Relaxed structures: Cu2InAlS2TeSe

In Cu2InAlS2TeSe, every Cu atom was replaced by Li or Ag. Each began in the structure of Cu2InAlS2TeSe, and the atoms and the lattice relaxed within its symmetry.

Cu2InAlS2TeSe (P1), relaxed in PBEsol (VASP) (doubtful: the result may have an error that comes from the set-up or the analysis):
24
Lattice="0.0038 -5.6082 0.0093 -5.6293 0.0031 -0.0076 2.7818 -2.6612 -16.8341" pbc="T T T"
S 1.455 -3.994 -15.654
Se -1.184 -6.963 -15.597
In -2.673 -5.354 -14.186
Cu 0.088 -2.905 -14.23
S -1.182 -4.003 -12.688
Te 1.393 -6.998 -12.634
Cu -0.196 -5.479 -11.281
Al -2.448 -2.714 -11.282
S -1.352 -6.862 -9.89
Te 1.614 -4.301 -9.896
Cu -2.71 -5.861 -8.363
In 0.173 -2.539 -8.355
Te -1.415 -4.241 -6.871
S -3.987 -1.265 -6.781
Al 0.296 -5.587 -5.441
Cu -2.892 -2.722 -5.434
Se -1.149 -1.494 -4.198
S -4.149 -4.124 -4.143
In -2.623 -5.537 -2.741
Cu 0.15 -2.931 -2.745
S -1.174 -4.091 -1.317
Se -4.159 -1.476 -1.328
Cu -5.611 -5.559 -0.056
Al -2.577 -2.796 -0.056
